Relaxed structures: TiSnS4

In TiSnS4, a fraction x of the Sn atoms was replaced by Zr. Every composition used one cell of 12 atoms with 2 of these sites, and the atoms and the lattice relaxed.

TiSnS4 (Cm), relaxed in rVV10 (our DFT code):
{"group": "Cm", "cell": {"a": 6.236, "b": 3.602, "c": 11.699, "beta": 90.0}, "sites": [["S", "2a", 0, 0, 0.508], ["S", "2a", 0.1666, 0.5, 0.7575], ["S", "2a", 0.3333, 0, 0.2455], ["S", "2a", 0.5, 0.5, 0.9893], ["Sn", "2a", 0.1667, 0.5, 0.3766], ["Ti", "2a", 0.3333, 0, 0.8731]]}

TiSnS4 (Cm), relaxed in r2SCAN+D3(BJ) (our DFT code):
{"group": "Cm", "cell": {"a": 6.136, "b": 3.544, "c": 11.754, "beta": 90.0}, "sites": [["S", "2a", 0.0001, 0, 0.5046], ["S", "2a", 0.1666, 0.5, 0.7586], ["S", "2a", 0.3334, 0, 0.2491], ["S", "2a", 0.4999, 0.5, 0.9879], ["Sn", "2a", 0.1667, 0.5, 0.3768], ["Ti", "2a", 0.3333, 0, 0.873]]}

TiSnS4 (Cm), relaxed in HSE06+D3(BJ) (our DFT code):
{"group": "Cm", "cell": {"a": 6.063, "b": 3.501, "c": 11.366, "beta": 90.0}, "sites": [["S", "2a", 0, 0, 0.5085], ["S", "2a", 0.1666, 0.5, 0.7548], ["S", "2a", 0.3334, 0, 0.2453], ["S", "2a", 0.5, 0.5, 0.9917], ["Sn", "2a", 0.1667, 0.5, 0.3768], ["Ti", "2a", 0.3333, 0, 0.8729]]}

TiSnS4 (Cm), relaxed in LDA (CP2K):
{"group": "Cm", "cell": {"a": 6.043, "b": 3.491, "c": 11.268, "beta": 90.0}, "sites": [["S", "2a", 0.0001, 0, 0.4885], ["S", "2a", 0.1666, 0.5, 0.2466], ["S", "2a", 0.3334, 0, 0.7562], ["S", "2a", 0.4999, 0.5, 0.0082], ["Sn", "2a", 0.1667, 0.5, 0.6226], ["Ti", "2a", 0.3333, 0, 0.1279]]}

Ti2ZrSnS8 (Cm), relaxed in r2SCAN+D3(BJ) (our DFT code):
{"group": "Cm", "cell": {"a": 24.205, "b": 3.547, "c": 6.148, "beta": 104.11}, "sites": [["S", "2a", 0.1233, 0, 0.4572], ["S", "2a", 0.1241, 0.5, 0.9548], ["S", "2a", 0.2525, 0.5, 0.7579], ["S", "2a", 0.2526, 0, 0.2603], ["S", "2a", 0.3795, 0, 0.0447], ["S", "2a", 0.3797, 0.5, 0.5469], ["S", "2a", 0.494, 0, 0.4879], ["S", "2a", 0.4945, 0.5, 0.9903], ["Sn", "2a", 0.1889, 0, 0.859], ["Ti", "2a", 0.4355, 0.5, 0.2676], ["Ti", "2a", 0.4382, 0, 0.7668], ["Zr", "2a", 0.1872, 0.5, 0.3564]]}

Ti2ZrSnS8 (Cm), relaxed in HSE06+D3(BJ) (our DFT code):
{"group": "Cm", "cell": {"a": 23.46, "b": 3.502, "c": 6.058, "beta": 104.35}, "sites": [["S", "2a", 0.121, 0, 0.4541], ["S", "2a", 0.122, 0.5, 0.9517], ["S", "2a", 0.2547, 0.5, 0.7599], ["S", "2a", 0.2549, 0, 0.2631], ["S", "2a", 0.3776, 0, 0.0433], ["S", "2a", 0.3779, 0.5, 0.5453], ["S", "2a", 0.4959, 0, 0.4902], ["S", "2a", 0.4965, 0.5, 0.9923], ["Sn", "2a", 0.189, 0, 0.8589], ["Ti", "2a", 0.4363, 0.5, 0.2678], ["Ti", "2a", 0.4374, 0, 0.7677], ["Zr", "2a", 0.1871, 0.5, 0.3558]]}

Ti2ZrSnS8 (Cm), relaxed in LDA (CP2K):
{"group": "Cm", "cell": {"a": 23.233, "b": 3.479, "c": 6.026, "beta": 104.01}, "sites": [["S", "2a", 0.0032, 0, 0.0111], ["S", "2a", 0.0038, 0.5, 0.5133], ["S", "2a", 0.1229, 0, 0.4563], ["S", "2a", 0.1232, 0.5, 0.9582], ["S", "2a", 0.2439, 0, 0.242], ["S", "2a", 0.2441, 0.5, 0.7316], ["S", "2a", 0.3787, 0, 0.0429], ["S", "2a", 0.3798, 0.5, 0.5434], ["Sn", "2a", 0.3101, 0.5, 0.1367], ["Ti", "2a", 0.0628, 0.5, 0.2364], ["Ti", "2a", 0.0642, 0, 0.7359], ["Zr", "2a", 0.3133, 0, 0.6423]]}

TiZrS4 (Cm), relaxed in rVV10 (our DFT code):
{"group": "Cm", "cell": {"a": 6.209, "b": 3.586, "c": 11.695, "beta": 90.11}, "sites": [["S", "2a", 0.0008, 0, 0.4956], ["S", "2a", 0.002, 0, 0.0083], ["S", "2a", 0.1684, 0.5, 0.7543], ["S", "2a", 0.3353, 0, 0.2415], ["Ti", "2a", 0.1588, 0.5, 0.1252], ["Zr", "2a", 0.3346, 0, 0.6252]]}
